Relaxed structures: Mg7In2Ga2

In Mg7In2Ga2, one In atom in 6 was replaced by Cd, Tl or Pb. All runs used one cell of 33 atoms, in which the atoms and the lattice relaxed.

Mg7In2Ga2 (C2/m), relaxed in r2SCAN:
{"group": "C2/m", "cell": {"a": 6.935, "b": 8.51, "c": 8.513, "beta": 107.06}, "sites": [["Ga", "4i", 0.1039, 0.5, 0.8147], ["In", "4h", 0, 0.3037, 0.5], ["Mg", "2a", 0, 0, 0], ["Mg", "4i", 0.1151, 0, 0.3712], ["Mg", "8j", 0.2132, 0.3112, 0.1668]]}

Mg7In2Ga2 (C2/m), relaxed in PBEsol:
{"group": "C2/m", "cell": {"a": 7.052, "b": 8.449, "c": 8.24, "beta": 104.21}, "sites": [["Ga", "4i", 0.1088, 0.5, 0.845], ["In", "4h", 0, 0.3116, 0.5], ["Mg", "2a", 0, 0, 0], ["Mg", "4i", 0.1244, 0, 0.3771], ["Mg", "8j", 0.2219, 0.3114, 0.1791]]}

Cd substituting for In in Mg7In2Ga2 (C2/m), 1 in 6, relaxed in r2SCAN:
{"group": "C2", "cell": {"a": 16.255, "b": 8.515, "c": 12.407, "beta": 123.48}, "sites": [["Cd", "2a", 0, 0.5285, 0], ["Ga", "4c", 0.026, 0.8338, 0.3685], ["Ga", "4c", 0.141, 0.3347, 0.9643], ["Ga", "4c", 0.192, 0.3341, 0.7031], ["In", "2a", 0, 0.1384, 0], ["In", "4c", 0.1662, 0.0297, 0.3322], ["In", "4c", 0.1665, 0.6364, 0.3319], ["Mg", "2b", 0, 0.3331, 0.5], ["Mg", "4c", 0.0025, 0.8303, 0.8804], ["Mg", "4c", 0.0392, 0.5218, 0.7465], ["Mg", "4c", 0.04, 0.145, 0.7478], ["Mg", "4c", 0.1274, 0.0218, 0.5865], ["Mg", "4c", 0.1275, 0.6456, 0.5862], ["Mg", "4c", 0.164, 0.333, 0.4541], ["Mg", "4c", 0.1665, 0.8332, 0.8332], ["Mg", "4c", 0.1691, 0.334, 0.2121], ["Mg", "4c", 0.2035, 0.6444, 0.0808], ["Mg", "4c", 0.2059, 0.0223, 0.0792]]}

Cd substituting for In in Mg7In2Ga2 (C2/m), 1 in 6, relaxed in PBEsol:
{"group": "C2", "cell": {"a": 16.213, "b": 8.448, "c": 12.005, "beta": 120.31}, "sites": [["Cd", "2a", 0, 0.5215, 0], ["Ga", "4c", 0.0155, 0.8325, 0.3748], ["Ga", "4c", 0.1521, 0.334, 0.9577], ["Ga", "4c", 0.1811, 0.3326, 0.7107], ["In", "2a", 0, 0.1476, 0], ["In", "4c", 0.1667, 0.0215, 0.3321], ["In", "4c", 0.1669, 0.6449, 0.3338], ["Mg", "2b", 0, 0.3336, 0.5], ["Mg", "4c", 0.0015, 0.8307, 0.1236], ["Mg", "4c", 0.0322, 0.5214, 0.7457], ["Mg", "4c", 0.0322, 0.1444, 0.7454], ["Mg", "4c", 0.1336, 0.0218, 0.5873], ["Mg", "4c", 0.1341, 0.6446, 0.5887], ["Mg", "4c", 0.1646, 0.3351, 0.2081], ["Mg", "4c", 0.1666, 0.8341, 0.8331], ["Mg", "4c", 0.1677, 0.3329, 0.4579], ["Mg", "4c", 0.1961, 0.6451, 0.0777], ["Mg", "4c", 0.1994, 0.023, 0.0783]]}

Tl substituting for In in Mg7In2Ga2 (C2/m), 1 in 6, relaxed in r2SCAN:
{"group": "C2", "cell": {"a": 16.386, "b": 8.512, "c": 12.431, "beta": 123.51}, "sites": [["Ga", "4c", 0.0257, 0.8332, 0.3705], ["Ga", "4c", 0.1461, 0.3301, 0.9618], ["Ga", "4c", 0.192, 0.3329, 0.7028], ["In", "2a", 0, 0.1387, 0], ["In", "4c", 0.1675, 0.0299, 0.3334], ["In", "4c", 0.1676, 0.6388, 0.3356], ["Mg", "2b", 0, 0.3331, 0.5], ["Mg", "4c", 0.0026, 0.8353, 0.8781], ["Mg", "4c", 0.038, 0.1438, 0.7452], ["Mg", "4c", 0.039, 0.5214, 0.746], ["Mg", "4c", 0.1274, 0.6445, 0.5869], ["Mg", "4c", 0.1276, 0.0222, 0.5869], ["Mg", "4c", 0.1625, 0.3337, 0.4529], ["Mg", "4c", 0.1654, 0.8326, 0.8318], ["Mg", "4c", 0.1696, 0.3349, 0.2105], ["Mg", "4c", 0.2051, 0.0209, 0.0803], ["Mg", "4c", 0.2069, 0.6437, 0.0794], ["Tl", "2a", 0, 0.5327, 0]]}

Tl substituting for In in Mg7In2Ga2 (C2/m), 1 in 6, relaxed in PBEsol:
{"group": "C2", "cell": {"a": 16.32, "b": 8.47, "c": 12.02, "beta": 120.44}, "sites": [["Ga", "4c", 0.0139, 0.8334, 0.3779], ["Ga", "4c", 0.1557, 0.3313, 0.9541], ["Ga", "4c", 0.1806, 0.3334, 0.7105], ["In", "2a", 0, 0.145, 0], ["In", "4c", 0.1672, 0.6466, 0.3343], ["In", "4c", 0.1674, 0.0215, 0.3342], ["Mg", "2b", 0, 0.3331, 0.5], ["Mg", "4c", 0.0016, 0.8353, 0.1259], ["Mg", "4c", 0.0314, 0.1441, 0.7442], ["Mg", "4c", 0.032, 0.5223, 0.7443], ["Mg", "4c", 0.1344, 0.644, 0.5885], ["Mg", "4c", 0.1347, 0.0226, 0.5889], ["Mg", "4c", 0.1656, 0.3335, 0.2073], ["Mg", "4c", 0.1661, 0.8324, 0.8328], ["Mg", "4c", 0.167, 0.3337, 0.4571], ["Mg", "4c", 0.1978, 0.0219, 0.078], ["Mg", "4c", 0.1996, 0.6427, 0.0781], ["Tl", "2a", 0, 0.5243, 0]]}

Pb substituting for In in Mg7In2Ga2 (C2/m), 1 in 6, relaxed in r2SCAN:
{"group": "C2", "cell": {"a": 16.38, "b": 8.498, "c": 12.429, "beta": 122.94}, "sites": [["Ga", "4c", 0.025, 0.8325, 0.371], ["Ga", "4c", 0.1498, 0.3284, 0.9609], ["Ga", "4c", 0.1904, 0.3327, 0.7022], ["In", "2a", 0, 0.1388, 0], ["In", "4c", 0.1682, 0.64, 0.3359], ["In", "4c", 0.1683, 0.0293, 0.335], ["Mg", "2b", 0, 0.333, 0.5], ["Mg", "4c", 0.0016, 0.8385, 0.8764], ["Mg", "4c", 0.0367, 0.1443, 0.744], ["Mg", "4c", 0.0383, 0.5209, 0.7466], ["Mg", "4c", 0.1273, 0.6444, 0.5867], ["Mg", "4c", 0.1277, 0.0217, 0.5862], ["Mg", "4c", 0.1626, 0.3344, 0.4526], ["Mg", "4c", 0.1646, 0.8329, 0.831], ["Mg", "4c", 0.1705, 0.3335, 0.2107], ["Mg", "4c", 0.2051, 0.0206, 0.0816], ["Mg", "4c", 0.2084, 0.6438, 0.0801], ["Pb", "2a", 0, 0.5322, 0]]}

Pb substituting for In in Mg7In2Ga2 (C2/m), 1 in 6, relaxed in PBEsol:
{"group": "C2", "cell": {"a": 16.301, "b": 8.462, "c": 12.148, "beta": 120.83}, "sites": [["Ga", "4c", 0.0164, 0.1661, 0.8766], ["Ga", "4c", 0.1556, 0.6641, 0.4551], ["Ga", "4c", 0.1822, 0.6672, 0.2081], ["In", "2b", 0, 0.477, 0.5], ["In", "4c", 0.1682, 0.9789, 0.8353], ["In", "4c", 0.1683, 0.3561, 0.8363], ["Mg", "2a", 0, 0.6663, 0], ["Mg", "4c", 0.0021, 0.1715, 0.6266], ["Mg", "4c", 0.0321, 0.4783, 0.2437], ["Mg", "4c", 0.0326, 0.8548, 0.2443], ["Mg", "4c", 0.1328, 0.978, 0.0884], ["Mg", "4c", 0.1329, 0.3552, 0.0884], ["Mg", "4c", 0.1653, 0.1655, 0.3323], ["Mg", "4c", 0.1659, 0.6675, 0.9558], ["Mg", "4c", 0.1678, 0.6653, 0.7096], ["Mg", "4c", 0.1991, 0.3546, 0.5789], ["Mg", "4c", 0.2034, 0.9762, 0.5798], ["Pb", "2b", 0, 0.8583, 0.5]]}
